Computed properties of MgRh2Zn2 (P4/mbm)

The starting structure is a calculated one from the Alexandria database (agm002996042).

How was it computed?
r2SCAN: meta-GGA DFT (our DFT code), gave the structure
HSE06: hybrid DFT (our DFT code), at the r2SCAN geometry
PBEsol: plane-wave DFT (our DFT code), relaxed for itself
PET-OMat-S: machine-learned potential, relaxed for itself

Computing times, on virtual CPUs of a shared AMD EPYC server
Method | k-points | One run
r2SCAN (our DFT code) | 5×5×10 | 60 s on 1 CPU
r2SCAN (VASP) | 5×5×10 | not given
PBEsol (our DFT code) | 5×5×10 | 30 s on 1 CPU
MS-PBEl (VASP) | 5×5×10 | not given
r2SCAN+SOC (our DFT code) | 5×5×10 | 75 s on 2 CPUs
HSE06 (our DFT code) | 5×5×10 | 1.8 min on 6 CPUs
PET-OMat-S | n/a | under 1 s on 1 CPU
PBEsol+DMFT (w2dynamics) | 12×6×6 | not given
One run is the wall time to compute the 10-atom cell from scratch, at fixed geometry with those k-points, plus any analysis of its bands, orbitals and charges, which differs between methods. DMFT's k-points and times are for primitive cells, which can have fewer atoms, and one run covers its bands and all the iterations of its loop.

HSE06 tends to make a metal's bands too wide and its moments too large, so a GGA is often nearer to measurement. The density of states is a broadened average over interpolated bands, and can be 20% or more from the value at the Fermi level itself.

Where are the atoms?
{"space_group": "P4/mbm (No. 127)", "abc_angstrom": [6.896, 6.896, 3.058], "angles": [90, 90, 90], "sites": [["Mg", "2a", 0, 0, 0], ["Zn", "4g", 0.1292, 0.3708, 0], ["Rh", "4h", 0.3324, 0.1676, 0.5]]}

What does the calculation predict?
Property | Method and value
Formation energy (eV/atom) | r2SCAN gives −0.418, PBEsol gives −0.360, PET-OMat-S gives −0.387
Volume per atom (Å³) | r2SCAN gives 14.54, PBEsol gives 14.40, PET-OMat-S gives 15.06
Bulk modulus (GPa) | PBEsol gives 148, PET-OMat-S gives 131
Density of states at E_F (states/eV per atom) | r2SCAN gives 0.32, HSE06 gives 0.21, PBEsol gives 0.35
Shear modulus (GPa) | PBEsol gives 56, PET-OMat-S gives 49
Debye temperature from elasticity (K) | PBEsol gives 356, PET-OMat-S gives 336
Highest phonon at Γ (cm⁻¹) | PBEsol gives 287, PET-OMat-S gives 276

It has no band gap in r2SCAN. It has none in HSE06 either. Dynamical mean-field theory (PBEsol+DMFT in w2dynamics; U = 4.5 eV and J = 0.67 eV on Rh d) describes the paramagnet at 600 K. Such results depend on U and J. The paramagnet is a Fermi liquid. It has a mass enhancement of 1.1 and no large unscreened d moment.

What is known of its stability?
At 0 K, PBEsol finds a vibration that is very soft or unstable.